Relaxed structures: BaSn2F5I

In BaSn2F5I, one F atom in 20 (site 3 of 3) was replaced by O, S or Cl. All runs used one cell of 36 atoms, in which the atoms and the lattice relaxed.

BaSn2F5I (Pmma), relaxed in PBEsol:
{"group": "Pmma", "cell": {"a": 9.239, "b": 4.216, "c": 9.095}, "sites": [["Ba", "2e", 0.25, 0, 0.0278], ["F", "2f", 0.25, 0.5, 0.8275], ["F", "4i", 0.0575, 0, 0.8054], ["F", "4j", 0.1015, 0.5, 0.1169], ["I", "2e", 0.25, 0, 0.4357], ["Sn", "4j", 0.0354, 0.5, 0.6993]]}

O substituting for F (site 3 of 3) in BaSn2F5I (Pmma), 1 in 20, spin-polarized, relaxed in PBEsol:
36
Lattice="0 -8.3859 0 9.2183 0 -0.0134 -0.0127 4.1929 9.1771" pbc="T T T"
Ba 2.286 -4.239 0.275
Ba 2.286 0.046 0.275
O 0.961 -6.289 0.997
F 3.798 -6.289 1.062
F 0.935 -2.096 1.125
F 3.681 -2.096 1.11
F 6.937 -6.289 1.594
F 6.876 -2.096 1.591
F 5.171 -4.181 1.823
F 8.612 -4.149 1.821
F 5.171 -0.012 1.823
F 8.612 -0.044 1.821
Sn 9.075 -6.289 2.563
Sn 5.01 -6.289 2.758
Sn 4.959 -2.096 2.75
Sn 8.885 -2.096 2.778
I 2.208 -4.226 4.021
I 2.208 0.033 4.021
I 6.948 -4.198 5.122
I 6.948 0.005 5.122
Sn 0.3 -2.096 6.418
Sn 4.259 -2.096 6.413
Sn 0.303 2.096 6.446
Sn 4.247 2.096 6.43
F 0.5 -4.179 7.406
F 4.07 -4.188 7.356
F 0.5 -0.014 7.406
F 4.07 -0.005 7.356
F 2.338 -2.096 7.539
F 2.299 2.096 7.582
F 8.157 -2.096 7.985
F 5.504 -2.096 8.083
F 5.519 2.096 8.096
F 8.266 2.096 8.119
Ba 6.901 -4.188 8.929
Ba 6.901 -0.005 8.929

O substituting for F (site 3 of 3) in BaSn2F5I (Pmma), 1 in 20, spin-polarized, relaxed in r2SCAN:
36
Lattice="0 -8.4672 0 9.2412 0 -0.0677 -0.0664 4.2336 9.4815" pbc="T T T"
Ba 2.322 -4.271 0.27
Ba 2.322 0.038 0.27
O 0.925 -6.35 0.926
F 3.848 -6.35 1.077
F 3.736 -2.117 1.12
F 0.881 -2.117 1.15
F 6.872 -2.117 1.49
F 6.972 -6.35 1.553
F 5.211 -4.225 1.827
F 8.595 -4.228 1.828
F 5.211 -0.008 1.827
F 8.595 -0.006 1.828
Sn 9.129 -6.35 2.461
Sn 5.075 -6.35 2.742
Sn 5.04 -2.117 2.719
Sn 8.895 -2.117 2.754
I 2.097 -4.306 3.988
I 2.097 0.072 3.988
I 6.955 -4.264 5.397
I 6.955 0.03 5.397
Sn 0.247 -2.117 6.723
Sn 4.183 -2.117 6.69
Sn 0.25 2.117 6.742
Sn 4.169 2.117 6.708
F 4.02 -4.232 7.606
F 4.02 -0.001 7.606
F 0.467 -4.214 7.703
F 0.467 -0.02 7.703
F 2.337 -2.117 7.877
F 2.28 2.117 7.93
F 8.118 -2.117 8.194
F 5.422 -2.117 8.342
F 5.44 2.117 8.348
F 8.26 2.117 8.349
Ba 6.866 -4.229 9.159
Ba 6.866 -0.005 9.159

S substituting for F (site 3 of 3) in BaSn2F5I (Pmma), 1 in 20, spin-polarized, relaxed in PBEsol:
36
Lattice="0.04 -8.5777 0.0863 9.5929 -0.0436 -0.0754 -0.102 4.1978 8.9825" pbc="T T T"
Ba 2.545 -0.129 0.217
Ba 2.745 -4.29 0.297
S 0.457 -6.439 0.493
F 4.004 -2.12 1.076
F 1.271 -2.31 1.232
F 3.558 -6.565 1.373
F 6.909 -2.126 1.431
F 9.11 -0.435 1.63
F 7.126 -6.38 1.677
F 5.176 -4.48 1.677
F 5.346 0.064 1.743
F 8.737 -4.091 1.834
Sn 9.103 -6.015 2.668
Sn 5.278 -1.916 2.73
Sn 5.108 -6.384 2.781
Sn 0.005 -2.025 2.904
I 2.139 -4.551 3.959
I 2.418 -0.225 4.026
I 7.422 0.087 4.692
I 7.383 -4.466 4.892
Sn 4.385 2.012 6.233
Sn 4.511 -2.323 6.448
Sn 0.223 2.029 6.37
Sn 0.217 -2.139 6.826
F 4.11 -4.455 7.065
F 7.76 -2.125 7.307
F 4.514 -0.096 7.285
F 0.558 0.012 7.365
F 2.549 1.944 7.43
F 0.5 -4.594 7.492
F 2.691 -2.202 7.512
F 5.72 2.206 7.816
F 8.414 1.936 7.856
F 5.405 -2.441 8.32
Ba 6.924 -0.051 8.741
Ba 7.296 -4.382 8.861

S substituting for F (site 3 of 3) in BaSn2F5I (Pmma), 1 in 20, spin-polarized, relaxed in r2SCAN:
36
Lattice="0.0523 -8.755 0.1549 9.918 -0.0563 -0.0924 -0.1263 4.2135 9.0571" pbc="T T T"
Ba 2.71 -0.167 0.207
Ba 2.878 -4.369 0.384
S 0.61 -6.646 0.627
F 1.315 -2.321 1.218
F 4.175 -2.175 1.15
F 3.842 -6.732 1.368
F 7.054 -2.178 1.369
F 9.325 -0.503 1.611
F 7.396 -6.504 1.67
F 5.375 -4.633 1.676
F 8.976 -4.213 1.705
F 5.587 0.053 1.728
Sn 9.393 -6.005 2.611
Sn 5.517 -1.888 2.724
Sn 5.368 -6.508 2.756
Sn 0.06 -1.996 2.884
I 2.084 -4.742 3.945
I 2.436 -0.261 3.953
I 7.676 -0.061 4.902
I 7.785 -4.641 4.968
Sn 4.459 1.9 6.343
Sn 4.556 -2.533 6.546
Sn 0.127 2.01 6.516
F 4.17 -4.596 7.134
Sn 0.195 -2.103 7.092
F 4.617 -0.11 7.4
F 8.112 -2.213 7.595
F 0.501 -0.014 7.626
F 2.749 1.878 7.598
F 2.839 -2.292 7.693
F 0.527 -4.955 7.778
F 8.549 1.9 7.863
F 5.795 2.255 7.876
F 5.607 -2.592 8.316
Ba 7.018 -0.082 8.749
Ba 7.532 -4.553 8.968

Cl substituting for F (site 3 of 3) in BaSn2F5I (Pmma), 1 in 20, relaxed in PBEsol:
36
Lattice="0.0124 -8.5852 0.0941 9.2491 -0.0133 -0.1145 -0.1166 4.1886 9.1585" pbc="T T T"
Ba 2.682 -4.281 0.207
Ba 2.249 -0.12 0.215
Cl 0.439 -6.214 0.727
F 3.845 -2.061 0.986
F 1.116 -2.444 1.217
F 3.437 -6.583 1.259
F 8.946 -0.297 1.438
F 6.844 -2.067 1.475
F 5.024 -4.446 1.625
F 6.881 -6.447 1.699
F 5.192 0.051 1.771
F 8.325 -4.166 2.089
Sn 9.071 -2.017 2.702
Sn 5.052 -1.925 2.704
Sn 4.888 -6.375 2.771
Sn 8.754 -6.069 3.004
I 2.311 -0.105 4.002
I 2.185 -4.384 4.05
I 6.937 0.049 5.005
I 6.879 -4.401 5.151
Sn 4.284 2.005 6.344
Sn 0.186 -2.389 6.424
Sn 0.246 1.763 6.446
Sn 4.24 -2.395 6.521
F 4.196 -0.044 7.316
F 4.016 -4.451 7.406
F 0.519 -0.156 7.374
F 7.753 -2.178 7.548
F 0.307 -4.226 7.59
F 2.367 -2.281 7.599
F 2.26 1.996 7.568
F 5.615 2.083 7.961
F 8.335 1.957 8.059
F 5.256 -2.278 8.352
Ba 6.96 -4.368 8.92
Ba 6.834 -0.112 8.917
